Relaxed structures: SrRu2GeAs

Films of SrRu2GeAs with (100) faces were cut to different thicknesses. Each has the bulk's composition, and bare surfaces. The in-plane lattice was held at the bulk's, and all atoms relaxed.

SrRu2GeAs (I4mm), relaxed in r2SCAN+rVV10:
{"group": "I4mm", "cell": {"a": 4.24, "c": 10.522}, "sites": [["As", "2a", 0, 0, 0.6383], ["Ge", "2a", 0, 0, 0.3603], ["Ru", "4b", 0, 0.5, 0.2482], ["Sr", "2a", 0, 0, 0.0001]]}

The (100) surface of SrRu2GeAs (I4mm), 4.2 Å film, relaxed in r2SCAN:
10
Lattice="4.2524 0 0 0 10.6306 0 0 0 15.1136" pbc="T T F"
Ge 2.126 1.385 6.243
As 2.126 9.248 6.337
Sr 2.126 5.353 6.6
Ru 0 2.55 6.789
Ru 0 8.092 6.87
Ru 2.126 2.777 8.244
Ru 2.126 7.865 8.325
Sr 0 0.038 8.514
As 0 3.933 8.776
Ge 0 6.7 8.87

The (100) surface of SrRu2GeAs (I4mm), 4.2 Å film, relaxed in PBEsol:
10
Lattice="4.2273 0 0 0 10.4335 0 0 0 15.1136" pbc="T T F"
Ge 2.114 1.334 6.235
As 2.114 9.098 6.297
Sr 2.114 5.248 6.583
Ru 0 2.51 6.818
Ru 0 7.944 6.866
Ru 2.114 2.727 8.248
Ru 2.114 7.727 8.296
Sr 0 0.032 8.531
As 0 3.881 8.817
Ge 0 6.551 8.878

The (100) surface of SrRu2GeAs (I4mm), 4.2 Å film, relaxed in r2SCAN+rVV10:
10
Lattice="4.2411 0 0 0 10.5198 0 0 0 15.1136" pbc="T T F"
Ge 2.121 1.359 6.239
As 2.121 9.16 6.322
Sr 2.121 5.297 6.575
Ru 0 2.529 6.794
Ru 0 8.005 6.868
Ru 2.121 2.745 8.245
Ru 2.121 7.789 8.319
Sr 0 0.037 8.539
As 0 3.9 8.791
Ge 0 6.619 8.875

The (100) surface of SrRu2GeAs (I4mm), 6.3 Å film, relaxed in r2SCAN:
15
Lattice="4.2524 0 0 0 10.6306 0 0 0 17.2272" pbc="T T F"
Sr 2.126 5.328 6.333
Ge 2.126 1.611 6.464
As 2.126 9.025 6.471
Ru 0 2.665 6.65
Ru 0 7.995 6.654
Sr 0 0 8.614
Ru 2.126 2.778 8.614
As 0 3.99 8.614
Ge 0 6.645 8.614
Ru 2.126 7.907 8.614
Ru 0 2.665 10.577
Ru 0 7.995 10.573
Ge 2.126 1.611 10.763
As 2.126 9.025 10.757
Sr 2.126 5.328 10.894

The (100) surface of SrRu2GeAs (I4mm), 6.3 Å film, relaxed in PBEsol:
15
Lattice="4.2273 0 0 0 10.4335 0 0 0 17.2272" pbc="T T F"
Sr 2.114 5.23 6.378
Ge 2.114 1.465 6.471
As 2.114 8.973 6.483
Ru 0 2.586 6.649
Ru 0 7.877 6.649
Sr 0 0 8.614
Ru 2.114 2.667 8.614
As 0 3.89 8.614
Ge 0 6.542 8.614
Ru 2.114 7.825 8.614
Ru 0 2.586 10.578
Ru 0 7.877 10.578
As 2.114 8.973 10.744
Ge 2.114 1.465 10.757
Sr 2.114 5.23 10.849

The (100) surface of SrRu2GeAs (I4mm), 6.3 Å film, relaxed in r2SCAN+rVV10:
15
Lattice="4.2411 0 0 0 10.5198 0 0 0 17.2272" pbc="T T F"
Sr 2.121 5.266 6.361
Ge 2.121 1.511 6.468
As 2.121 9.026 6.485
Ru 0 2.61 6.64
Ru 0 7.934 6.639
Sr 0 0.001 8.614
Ru 2.121 2.697 8.614
As 0 3.913 8.614
Ge 0 6.609 8.614
Ru 2.121 7.876 8.614
Ru 0 2.61 10.588
Ru 0 7.934 10.589
As 2.121 9.026 10.742
Ge 2.121 1.511 10.759
Sr 2.121 5.266 10.866

The (100) surface of SrRu2GeAs (I4mm), 8.5 Å film, relaxed in r2SCAN:
20
Lattice="4.2524 0 0 0 10.6306 0 0 0 19.3409" pbc="T T F"
Ge 2.126 1.753 6.388
Sr 2.126 5.33 6.363
As 2.126 8.892 6.424
Ru 0 7.876 6.647
Ru 0 2.762 6.667
Sr 0 10.624 8.349
Ru 2.126 2.758 8.623
Ru 2.126 7.922 8.625
As 0 3.951 8.716
Ge 0 6.7 8.732
Ge 2.126 1.385 10.609
As 2.126 9.267 10.624
Ru 0 2.607 10.715
Ru 0 8.074 10.717
Sr 2.126 5.309 10.992
Ru 2.126 2.561 12.694
Ru 2.126 8.078 12.674
As 0 3.577 12.917
Sr 0 0.015 12.978
Ge 0 7.068 12.952

The (100) surface of SrRu2GeAs (I4mm), 8.5 Å film, relaxed in PBEsol:
20
Lattice="4.2273 0 0 0 10.4335 0 0 0 19.3409" pbc="T T F"
Ge 2.114 1.581 6.415
Sr 2.114 5.23 6.375
As 2.114 8.861 6.441
Ru 0 2.651 6.681
Ru 0 7.803 6.659
Sr 0 10.43 8.434
Ru 2.114 2.681 8.621
Ru 2.114 7.804 8.615
As 0 3.874 8.701
Ge 0 6.569 8.703
Ge 2.114 1.352 10.638
As 2.114 9.091 10.64
Ru 0 2.587 10.726
Ru 0 7.898 10.72
Sr 2.114 5.214 10.907
Ru 2.114 2.587 12.682
Ru 2.114 7.868 12.66
As 0 3.644 12.9
Ge 0 6.798 12.926
Sr 0 0.013 12.966

The (100) surface of SrRu2GeAs (I4mm), 8.5 Å film, relaxed in r2SCAN+rVV10:
20
Lattice="4.2411 0 0 0 10.5198 0 0 0 19.3409" pbc="T T F"
Ge 2.121 1.667 6.404
Sr 2.121 5.274 6.356
As 2.121 8.867 6.434
Ru 0 7.83 6.647
Ru 0 2.704 6.666
Sr 0 10.515 8.396
Ru 2.121 2.714 8.622
Ru 2.121 7.853 8.62
As 0 3.906 8.705
Ge 0 6.63 8.714
Ge 2.121 1.37 10.627
As 2.121 9.166 10.636
Ru 0 2.593 10.72
Ru 0 7.974 10.719
Sr 2.121 5.255 10.944
Ru 2.121 2.57 12.694
Ru 2.121 7.964 12.675
As 0 3.607 12.907
Ge 0 6.927 12.937
Sr 0 0.014 12.985
